Relaxed structures: MgZrIrCo

The Mg and Zr atoms of MgZrIrCo were arranged in different patterns on the sites that they share. All patterns used one cell of 16 atoms with 8 of these sites, and the atoms and the lattice relaxed.

MgZrIrCo (F-43m), relaxed in PBEsol (VASP):
{"group": "F-43m", "cell": {"a": 6.244}, "sites": [["Co", "4c", 0.25, 0.25, 0.25], ["Ir", "4d", 0.25, 0.25, 0.75], ["Mg", "4a", 0, 0, 0], ["Zr", "4b", 0, 0, 0.5]]}

MgZrIrCo (P42/mmc), relaxed in r2SCAN (VASP):
{"group": "P4_2/mmc", "cell": {"a": 4.345, "c": 6.546}, "sites": [["Co", "2c", 0, 0.5, 0], ["Ir", "2d", 0, 0.5, 0.5], ["Mg", "2e", 0, 0, 0.25], ["Zr", "2f", 0.5, 0.5, 0.25]]}

MgZrIrCo (P42/mmc), relaxed in PBEsol (VASP):
{"group": "P4_2/mmc", "cell": {"a": 4.307, "c": 6.556}, "sites": [["Co", "2c", 0, 0.5, 0], ["Ir", "2d", 0, 0.5, 0.5], ["Mg", "2e", 0, 0, 0.25], ["Zr", "2f", 0.5, 0.5, 0.25]]}

MgZrIrCo (P-43m), spin-polarized, relaxed in PBEsol (VASP):
{"group": "P-43m", "cell": {"a": 6.274}, "sites": [["Co", "4e", 0.251, 0.251, 0.749], ["Ir", "4e", 0.2512, 0.2512, 0.2512], ["Mg", "1a", 0, 0, 0], ["Mg", "3d", 0, 0, 0.5], ["Zr", "1b", 0.5, 0.5, 0.5], ["Zr", "3c", 0, 0.5, 0.5]]}

MgZrIrCo (P4/nmm), spin-polarized, relaxed in r2SCAN (VASP):
{"group": "P4/nmm", "origin": 2, "cell": {"a": 4.547, "c": 6.196}, "sites": [["Co", "2c", 0.25, 0.25, 0.2401], ["Ir", "2c", 0.25, 0.25, 0.745], ["Mg", "2a", 0.25, 0.75, 0], ["Zr", "2b", 0.25, 0.75, 0.5]]}

MgZrIrCo (P4/nmm), spin-polarized, relaxed in PBEsol (VASP):
{"group": "P4/nmm", "origin": 2, "cell": {"a": 4.511, "c": 6.073}, "sites": [["Co", "2c", 0.25, 0.25, 0.2508], ["Ir", "2c", 0.25, 0.25, 0.748], ["Mg", "2a", 0.25, 0.75, 0], ["Zr", "2b", 0.25, 0.75, 0.5]]}
